Relaxed structures from a DFT study of Si on Ba's site in BaTiO3 (P4mm)

They can include metastable forms and reference structures, such as a clean host or a free molecule. Learned potentials proposed many of the starting structures, and made any amorphous part.

A periodic cell (Ba11O36SiTi12), relaxed in r2SCAN:
60
Lattice="-3.972 -7.944 -4.1134 3.972 -7.944 4.1134 -7.944 3.972 4.1134" pbc="T T T"
Ti -5.86 -6.019 -2.21
O -2.011 -11.914 -1.994
O -3.969 -9.951 -1.969
O -6.009 -7.92 -1.975
O -1.934 -7.942 -1.975
O -3.959 -5.916 -1.975
O -1.959 -3.946 -2.008
Ba -3.989 -7.95 -0.043
Ba -7.983 -3.981 -0.03
Ba -3.988 -3.988 -0.01
Ba -0.012 -3.985 -0.01
O -2.02 -13.836 0.116
O -1.994 -9.92 0.135
O -9.878 -6.005 0.118
O -5.968 -5.959 0.121
O -1.977 -5.97 0.123
O -5.954 -1.977 0.112
O -2.033 -2.032 0.11
O -5.956 -9.943 0.159
Ti -10.016 -5.904 1.912
Ti -9.967 -2.066 1.896
Ti -5.978 -2.014 1.95
Ti -1.961 -1.962 1.907
Ti -2.054 -9.961 1.97
Ti -6.036 -9.886 1.995
Ti -6.012 -5.965 1.952
Ti -2.021 -5.982 1.955
O -4.016 -13.826 2.1
O -1.95 -11.882 2.125
O -3.986 -9.987 2.119
O 0.059 -9.854 2.108
O -7.932 -9.8 2.095
O -5.926 -7.932 2.123
O -1.998 -7.944 2.128
O -7.919 -5.965 2.121
O 0.059 -6.039 2.118
O -3.948 -5.949 2.098
O -5.963 -3.959 2.098
O -1.949 -3.977 2.106
O -7.934 -1.98 2.1
O -3.973 -1.976 2.1
O -5.975 0.028 2.105
Ba -3.963 -3.953 3.997
Ba -7.966 -7.947 4.087
Ba -3.966 -7.94 4.088
Ba 0.051 -7.942 4.083
Ba -7.951 -3.972 4.092
Ba -0.018 -3.967 4.085
Ba -3.971 -0.004 4.084
O -5.918 -9.876 4.218
O -5.951 -2.005 4.246
O -5.917 -5.933 4.254
O -2.009 -5.939 4.257
Ti -6.025 -6.045 6.092
Ti -1.911 -6.018 6.092
Ti -5.954 -1.917 6.095
O -2.332 -3.969 6.35
O -3.967 -5.838 6.43
O -5.573 -3.968 6.362
Si -4.008 -4.276 7.304

A periodic cell (Ba11O36SiTi12), relaxed in r2SCAN:
60
Lattice="-3.972 -7.944 -4.1134 3.972 -7.944 4.1134 -7.944 3.972 4.1134" pbc="T T T"
Ti -5.882 -6.011 -2.206
O -1.945 -11.951 -2.009
O -3.964 -9.978 -1.974
O -5.991 -7.932 -1.972
O -1.936 -7.945 -1.981
O -7.974 -5.915 -2.005
O -3.955 -5.904 -1.978
Ba -3.973 -7.947 -0.056
Ba -7.977 -3.98 -0.039
Ba -3.978 -3.975 -0.015
O -2.039 -13.841 0.123
O -5.972 -9.944 0.146
O -1.986 -9.932 0.126
O -9.877 -6.015 0.116
O -5.968 -5.969 0.12
O -1.978 -5.965 0.111
O -5.961 -1.974 0.104
O -2.033 -2.033 0.107
Ti -6.013 -5.956 1.948
Ti -2.022 -5.967 1.943
Ti -9.998 -5.893 1.903
Ti -9.965 -2.051 1.905
Ti -5.979 -1.997 1.944
Ti -1.953 -1.941 1.896
Ti -2 -9.954 1.956
Ti -5.94 -9.908 1.978
O -1.962 -11.891 2.126
O -3.994 -9.967 2.105
O 0.036 -9.882 2.094
O -6 -7.971 2.114
O -1.99 -7.952 2.118
O -7.929 -5.96 2.117
O -3.965 -5.978 2.091
O 0.041 -6.013 2.102
O -5.963 -3.97 2.089
O -1.965 -3.993 2.102
O -7.926 -1.987 2.112
O -3.981 -1.967 2.095
O -9.877 0.042 2.096
O -6.004 0.036 2.107
Ba -3.956 -3.959 3.96
Ba -7.966 -7.986 4.082
Ba -3.955 -7.937 4.078
Ba 0.047 -7.946 4.093
Ba -7.959 -3.971 4.086
Ba -0.004 -3.969 4.085
Ba -7.969 0.037 4.083
Ba -3.966 -0.011 4.071
O -5.897 -9.871 4.229
O -5.933 -5.936 4.235
O -1.994 -5.938 4.243
O -5.94 -2.003 4.239
Ti -5.997 -6.013 6.082
Ti -1.928 -5.988 6.087
Ti -5.998 -1.934 6.084
O -3.971 -5.727 6.343
O -5.722 -3.97 6.35
O -2.187 -3.97 6.336
O -3.966 -2.186 6.331
Si -4.016 -4.003 7.222

A periodic cell (Ba11O36SiTi12), relaxed in r2SCAN:
60
Lattice="-3.972 -7.944 -4.1134 3.972 -7.944 4.1134 -7.944 3.972 4.1134" pbc="T T T"
O -1.97 -7.896 -2
Ti -5.862 -5.93 -1.98
O -3.979 -5.891 -2.007
Ti -1.984 -9.96 -1.949
O -2.006 -9.923 -0.076
O -5.975 -5.96 -0.098
Ba -3.989 -11.882 -0.011
Ba -0.016 -11.931 0.032
Ba -7.965 -7.924 0.016
Ba -3.976 -7.927 -0.024
Ba -0.023 -7.921 0.023
Ba -7.946 -3.982 0.013
Ba -3.999 -3.971 0.026
O -2.053 -1.999 0.012
O -5.989 -9.933 0.143
O -2.01 -5.929 0.099
Ti -9.949 -2.093 1.889
Ti -1.915 -1.871 1.906
O -2.01 -11.932 2.026
O -7.988 -9.843 2.033
Ti -5.999 -9.848 1.999
O 1.898 -7.893 1.995
O -7.994 -5.951 2.017
Ti -1.947 -5.88 1.951
O -5.994 -3.983 2.034
O 1.941 -3.91 2.014
O -7.968 -1.967 2.048
O -4.028 -1.974 2.043
O -5.998 0.028 2.044
O -4.009 -9.961 2.072
O 0.002 -9.916 2.055
Ti 1.914 -9.948 2.136
O -2.03 -7.973 2.064
O -5.986 -7.935 2.08
O -4.046 -5.961 2.071
O -0.057 -5.938 2.082
O -2.04 -3.975 2.082
O -0.077 -2.009 2.122
O -2.062 -0.011 2.101
Ti -2.04 -9.886 2.168
Ti -5.934 -5.929 2.18
Ti -5.95 -2.009 2.173
Ti 2.051 -6.044 2.25
O -2.004 -9.93 4.022
O -5.975 -1.979 4.007
Ba -3.987 -7.937 4.124
Ba 0.028 -7.938 4.105
O -5.963 -5.934 4.082
O 1.93 -5.914 4.068
Ba -3.974 -3.931 4.117
Ba -7.936 -0.016 4.118
O -6.163 2.174 4.062
O -5.935 -9.858 4.177
O -2.028 -5.929 4.186
Ti -1.88 -6.049 6.025
O -5.928 -7.831 6.179
O -0.045 -5.935 6.164
O -3.981 -5.758 6.356
O -2.177 -3.978 6.367
Si -3.384 -4.558 7.613

A periodic cell (Ba11O36SiTi12, charge +2), relaxed in HSE06:
60
Lattice="-3.972 -7.944 -4.1134 3.972 -7.944 4.1134 -7.944 3.972 4.1134" pbc="T T T"
Ti -5.856 -6.018 -2.207
O -1.93 -11.966 -1.976
O -3.958 -9.968 -1.985
O -5.983 -7.93 -1.988
O -1.946 -7.947 -2.001
O -7.993 -5.901 -1.979
O -3.952 -5.915 -1.995
Ba -3.98 -7.948 -0.076
Ba -0.023 -11.937 -0.015
Ba -7.963 -3.985 -0.029
Ba -3.992 -3.986 -0.041
Ba -0.023 -3.962 -0.018
O -5.976 -5.983 0.146
O -1.982 -5.981 0.121
O -5.973 -1.963 0.134
O -2.029 -2.024 0.121
O -2.043 -13.844 0.167
O -6.002 -9.971 0.246
O -1.995 -9.923 0.164
O -9.883 -6.025 0.16
Ti -1.992 -9.96 1.943
Ti -2.052 -5.994 1.901
Ti -10.013 -5.887 1.899
Ti -6.048 -5.94 1.921
Ti -9.953 -2.072 1.902
Ti -6.002 -2.006 1.911
Ti -1.958 -1.939 1.86
Ti 1.897 -10.029 1.987
Ti -5.866 -9.83 2.019
Ti 1.881 -5.859 1.996
O -1.958 -11.865 2.135
O -4.009 -9.98 2.131
O 0.043 -9.861 2.112
O -6.017 -7.983 2.143
O -1.998 -7.942 2.128
O -7.908 -5.958 2.134
O -3.955 -5.983 2.082
O 0.048 -6.027 2.123
O -5.958 -3.972 2.069
O -1.959 -3.994 2.084
O -7.914 -1.991 2.129
O -3.975 -1.961 2.085
O -6.017 0.038 2.13
O -9.861 0.061 2.121
Ba -3.953 -3.955 3.774
Ba -3.955 -7.916 4.08
Ba 0.019 -7.944 4.094
Ba -7.951 -3.974 4.067
Ba -0.024 -3.964 4.074
Ba -3.969 -0.027 4.069
O -5.891 -9.869 4.273
O -5.902 -5.902 4.311
O -2.025 -5.907 4.338
O -5.907 -2.034 4.323
Ti -1.877 -6.051 6.122
O -3.974 -5.642 6.455
O -5.643 -3.964 6.466
O -2.297 -3.973 6.478
O -3.963 -2.297 6.472
Si -3.973 -3.971 6.674

A periodic cell (Ba11O36SiTi12, charge +1, net moment 1 μB), relaxed in HSE06:
60
Lattice="-3.972 -7.944 -4.1134 3.972 -7.944 4.1134 -7.944 3.972 4.1134" pbc="T T T"
Ti -5.863 -6.04 -2.195
O -1.94 -11.964 -1.974
O -3.969 -9.969 -1.961
O -6.006 -7.916 -1.961
O -1.954 -7.941 -1.971
O -8.016 -5.892 -1.978
O -3.967 -5.901 -1.965
O -1.934 -3.901 -1.989
Ba -3.991 -7.942 -0.057
Ba -0.031 -11.953 -0.021
Ba -7.992 -3.98 -0.032
Ba -3.998 -3.979 -0.021
Ba -0.034 -3.941 -0.025
O -5.983 -1.959 0.146
O -2.048 -2.026 0.15
O -2.051 -13.838 0.18
O -5.995 -9.945 0.21
O -2.004 -9.921 0.173
O -9.897 -6.015 0.171
O -5.988 -5.969 0.161
O -1.995 -5.962 0.151
Ti -2.063 -5.997 1.937
Ti -10.029 -5.879 1.908
Ti -6.06 -5.933 1.943
Ti -9.959 -2.059 1.912
Ti -5.999 -1.997 1.932
Ti -1.969 -1.967 1.89
Ti -2.001 -9.972 1.955
Ti -5.914 -9.858 1.99
Ti 1.898 -5.879 1.975
O -1.969 -11.848 2.149
O -4.023 -9.973 2.13
O 0.033 -9.852 2.119
O -6.028 -7.984 2.139
O -2.011 -7.923 2.137
O -7.924 -5.951 2.142
O -3.968 -5.971 2.105
O 0.045 -6.014 2.127
O -5.974 -3.964 2.092
O -1.979 -3.962 2.113
O -7.941 -1.984 2.137
O -4.004 -1.953 2.107
O -6.035 0.051 2.126
Ba -3.975 -3.952 3.899
Ba -3.974 -7.924 4.085
Ba 0.032 -7.939 4.093
Ba -7.967 -3.963 4.083
Ba -0.023 -3.972 4.08
Ba -3.99 -0.007 4.075
O -5.906 -9.866 4.284
O -5.939 -5.92 4.285
O -2.017 -5.92 4.297
O -5.941 -2.004 4.291
Ti -6.032 -6.025 6.083
Ti -1.919 -6.015 6.094
O -3.988 -5.664 6.397
O -5.685 -3.96 6.403
O -2.28 -3.968 6.41
O -3.975 -2.263 6.408
Si -3.992 -3.968 6.951

A periodic cell (Ba11O36SiTi12), relaxed in HSE06:
60
Lattice="-3.972 -7.944 -4.1134 3.972 -7.944 4.1134 -7.944 3.972 4.1134" pbc="T T T"
Ti -5.867 -6.051 -2.205
O -1.957 -11.951 -2.001
O -1.916 -7.919 -1.972
O -7.973 -5.945 -1.996
O -3.938 -5.896 -1.973
O -1.952 -3.95 -2.006
O -3.891 -9.944 -1.926
O -5.958 -7.877 -1.924
Ba -7.967 -3.995 -0.059
Ba -3.982 -7.957 -0.015
Ba -3.988 -3.992 0.011
O -2.014 -13.843 0.147
O -5.93 -9.91 0.083
O -9.867 -5.993 0.14
O -5.942 -1.969 0.147
O -1.786 -1.803 0.1
O -1.95 -9.923 0.152
O -1.964 -5.954 0.157
O -5.935 -5.926 0.15
Ti -2.038 -6.027 1.949
Ti -10.026 -5.876 1.903
Ti -10.015 -2.079 1.862
Ti -6.052 -2.033 1.949
O -5.882 -11.857 2.044
Ti -6.054 -10.029 1.965
Ti -2.054 -10 1.95
O -7.871 -9.863 2.033
Ti -6.028 -6.016 1.955
Ti -2.002 -2 2.045
O -1.955 -11.872 2.134
O -3.902 -9.897 2.117
O 0.063 -9.906 2.14
O -5.913 -7.879 2.116
O -1.947 -7.894 2.136
O 0.077 -5.988 2.136
O -7.887 -5.937 2.122
O -3.898 -5.917 2.127
O -5.919 -3.902 2.13
O -1.925 -3.884 2.08
O -7.908 -1.981 2.098
O -3.859 -1.947 2.067
O -5.982 0.051 2.139
O 2.177 -7.982 2.316
Ba -7.975 -7.988 4.037
Ba -3.96 -7.954 4.059
Ba 0.005 -7.947 4.107
Ba -7.965 -3.974 4.087
Ba -3.977 -3.979 4.08
Ba 0.002 -3.974 4.095
Ba -7.955 -0.01 4.093
Ba -3.973 -0.003 4.09
O -5.908 -9.887 4.218
O -5.935 -5.941 4.246
O -2.014 -5.945 4.297
O -5.946 -2.024 4.279
Ti -6.067 -6.088 6.032
Ti -1.896 -5.987 6.104
Ti -5.996 -1.904 6.091
O -4.004 -5.785 6.431
Si -4.529 -4.537 7.613

A periodic cell (Ba11O36SiTi12, charge +2), relaxed in DD-RSH-CAM:
60
Lattice="-3.972 -7.944 -4.1134 3.972 -7.944 4.1134 -7.944 3.972 4.1134" pbc="T T T"
Ti -5.86 -6.018 -2.213
O -1.938 -11.971 -1.972
O -3.956 -9.968 -1.987
O -5.986 -7.93 -1.989
O -1.945 -7.949 -2.001
O -8.002 -5.91 -1.971
O -3.957 -5.911 -1.994
O -1.929 -3.904 -1.991
Ba -3.982 -7.945 -0.079
Ba -0.022 -11.936 -0.023
Ba -7.96 -3.99 -0.027
Ba -3.995 -3.99 -0.035
Ba -0.028 -3.966 -0.023
O -1.981 -5.985 0.125
O -5.975 -1.961 0.142
O -2.032 -2.023 0.116
O -2.043 -13.841 0.168
O -1.998 -9.923 0.179
O -9.882 -6.03 0.158
O -5.975 -5.987 0.158
O -5.997 -9.969 0.269
Ti -1.957 -1.937 1.845
Ti -1.993 -9.956 1.949
Ti -2.048 -5.997 1.895
Ti -10.013 -5.89 1.89
Ti -6.044 -5.943 1.923
Ti -9.959 -2.073 1.896
Ti -6.006 -2.007 1.909
Ti 1.899 -10.025 1.989
Ti -5.868 -9.832 2.027
Ti 1.884 -5.862 1.995
O -1.955 -11.86 2.132
O -4.008 -9.975 2.138
O 0.044 -9.869 2.114
O -6.01 -7.985 2.147
O -1.996 -7.938 2.125
O -7.901 -5.957 2.127
O -3.946 -5.979 2.082
O 0.054 -6.022 2.121
O -5.956 -3.973 2.065
O -1.962 -3.993 2.08
O -7.914 -1.995 2.12
O -3.972 -1.96 2.082
O -6.014 0.038 2.128
Ba -3.951 -3.953 3.772
Ba -3.957 -7.904 4.085
Ba 0.018 -7.938 4.091
Ba -7.943 -3.974 4.061
Ba -0.031 -3.969 4.073
Ba -3.97 -0.036 4.073
O -5.888 -9.867 4.274
O -5.906 -5.902 4.327
O -5.907 -2.033 4.336
O -2.026 -5.909 4.354
Ti -1.882 -6.051 6.123
O -3.974 -5.634 6.448
O -5.631 -3.962 6.458
O -2.3 -3.974 6.473
O -3.962 -2.303 6.466
Si -3.969 -3.971 6.651

A periodic cell (Ba11O36SiTi12, charge +1, net moment 1 μB), relaxed in DD-RSH-CAM:
60
Lattice="-3.972 -7.944 -4.1134 3.972 -7.944 4.1134 -7.944 3.972 4.1134" pbc="T T T"
Ti -5.861 -6.038 -2.196
O -1.942 -11.97 -1.975
O -3.966 -9.969 -1.968
O -6.008 -7.915 -1.964
O -1.954 -7.943 -1.975
O -8.024 -5.895 -1.978
O -3.968 -5.903 -1.967
O -1.936 -3.896 -1.989
Ba -3.992 -7.944 -0.059
Ba -0.036 -11.95 -0.02
Ba -7.988 -3.983 -0.034
Ba -3.998 -3.979 -0.025
Ba -0.037 -3.944 -0.028
O -2.054 -13.836 0.187
O -5.991 -9.942 0.228
O -2.006 -9.918 0.187
O -9.894 -6.02 0.175
O -5.985 -5.972 0.171
O -1.996 -5.966 0.159
O -5.984 -1.959 0.153
O -2.051 -2.028 0.151
Ti -2.062 -5.997 1.935
Ti -10.027 -5.877 1.904
Ti -6.059 -5.935 1.943
Ti -9.962 -2.063 1.91
Ti -6.003 -1.998 1.928
Ti -1.965 -1.961 1.884
Ti -2.004 -9.969 1.96
Ti -5.912 -9.857 1.999
Ti 1.898 -5.879 1.977
O -1.968 -11.844 2.149
O -4.024 -9.971 2.135
O 0.034 -9.851 2.12
O -6.028 -7.985 2.143
O -2.014 -7.92 2.139
O -3.963 -5.969 2.106
O 0.049 -6.015 2.126
O -7.919 -5.949 2.139
O -5.972 -3.965 2.091
O -1.979 -3.96 2.11
O -7.94 -1.988 2.133
O -4.004 -1.955 2.104
O -6.037 0.051 2.124
Ba -3.972 -3.948 3.888
Ba -3.977 -7.926 4.086
Ba 0.03 -7.938 4.093
Ba -7.971 -3.965 4.078
Ba -0.019 -3.97 4.076
Ba -3.988 -0.006 4.07
O -5.904 -9.866 4.29
O -5.942 -5.92 4.297
O -2.016 -5.922 4.309
O -5.943 -2.003 4.302
Ti -6.035 -6.025 6.087
Ti -1.921 -6.017 6.097
O -3.99 -5.656 6.386
O -5.675 -3.959 6.393
O -2.287 -3.969 6.401
O -3.974 -2.271 6.399
Si -3.989 -3.968 6.932

A periodic cell (Ba11O36SiTi12), relaxed in DD-RSH-CAM:
60
Lattice="-3.972 -7.944 -4.1134 3.972 -7.944 4.1134 -7.944 3.972 4.1134" pbc="T T T"
Ti -5.862 -6.048 -2.209
O -1.958 -11.955 -2.004
O -1.919 -7.919 -1.98
O -7.976 -5.947 -1.995
O -3.939 -5.901 -1.979
O -1.96 -3.952 -2.012
O -3.89 -9.944 -1.927
O -5.959 -7.877 -1.924
Ba -7.962 -3.993 -0.063
Ba -3.981 -7.956 -0.013
Ba -3.988 -3.994 0.013
O -5.927 -9.909 0.094
O -9.866 -5.994 0.144
O -1.786 -1.804 0.108
O -2.015 -13.842 0.153
O -1.95 -9.921 0.162
O -1.964 -5.956 0.172
O -5.933 -5.925 0.164
O -5.941 -1.969 0.155
Ti -2.049 -9.998 1.948
Ti -10.025 -5.871 1.897
Ti -10.017 -2.079 1.851
Ti -6.05 -2.027 1.945
O -5.881 -11.858 2.038
Ti -6.052 -10.028 1.96
O -7.87 -9.863 2.028
Ti -6.027 -6.013 1.957
Ti -2.033 -6.023 1.951
Ti -1.992 -1.99 2.037
O -1.955 -11.874 2.132
O -3.897 -9.9 2.116
O 0.061 -9.912 2.137
O -5.917 -7.876 2.114
O -1.948 -7.893 2.137
O 0.08 -5.987 2.139
O -7.887 -5.935 2.119
O -3.894 -5.918 2.13
O -5.92 -3.898 2.129
O -1.924 -3.88 2.08
O -7.905 -1.982 2.094
O -3.85 -1.946 2.066
O -5.981 0.049 2.14
O 2.171 -8 2.32
Ba -7.974 -7.986 4.031
Ba -3.96 -7.954 4.054
Ba 0.002 -7.945 4.105
Ba -7.965 -3.969 4.082
Ba -3.975 -3.975 4.072
Ba 0.003 -3.971 4.092
Ba -7.955 -0.016 4.09
Ba -3.97 -0.002 4.086
O -5.906 -9.886 4.219
O -5.941 -5.944 4.249
O -2.016 -5.947 4.315
O -5.948 -2.026 4.295
Ti -6.072 -6.093 6.025
Ti -1.89 -5.979 6.11
Ti -5.99 -1.9 6.093
O -4.021 -5.793 6.435
Si -4.544 -4.552 7.603
